Monoclinic In6S2Se2Te5 from first principles

In6S2Se2Te5 was derived from Sb6S2Se2Te5 (C2/m; itself made from Sb2Te3 by substitution) by replacing Sb by In.

Method
The geometry is from r2SCAN+D3(BJ) (VASP, 450 eV cutoff) under symmetry constraints. Values from rev-vdW-DF2 (VASP) follow a separate relaxation.

Computing times, on virtual CPUs of a shared Intel Xeon server
Method | k-points | One run
r2SCAN+D3(BJ) (VASP) | 7×3×7 | 6.1 min on 16 CPUs
rev-vdW-DF2 (VASP) | 7×3×7 | 5.6 min on 16 CPUs
TM (VASP) | 7×3×7 | 9.6 min on 8 CPUs
HSE06+D3(BJ) (VASP) | 4×2×4 | 61 min on 16 CPUs
One run is the wall time to compute the 15-atom cell from scratch, at fixed geometry with those k-points, plus any analysis of its bands, orbitals and charges, which differs between methods.

The formation energy's elemental references include the S8 molecule. The density of states is a broadened average over interpolated bands, and can be 20% or more from the value at the Fermi level itself.

Structure
{"space_group": "C2/m (No. 12)", "abc_angstrom": [21.435, 4.085, 10.064], "angles": [90, 103.79, 90], "sites": [["S", "4i", 0.2385, 0, 0.6827], ["Se", "4i", 0.1736, 0, 0.0103], ["In", "4i", 0.6442, 0, 0.1889], ["In", "4i", 0.2913, 0, 0.1909], ["In", "4i", 0.0222, 0, 0.7888], ["Te", "4i", 0.4226, 0, 0.341], ["Te", "4i", 0.1072, 0, 0.3565], ["Te", "2b", 0, 0.5, 0]]}

Properties
Property | r2SCAN+D3(BJ) | rev-vdW-DF2
Formation energy (eV/atom) | −0.508 | −0.363
Volume per atom (Å³) | 28.53 | 28.21
Density of states within 0.4 eV of E_F (states/eV per atom) | 0.21 | 0.27

It has no band gap in r2SCAN+D3(BJ), and the states at the Fermi level are mainly Te p.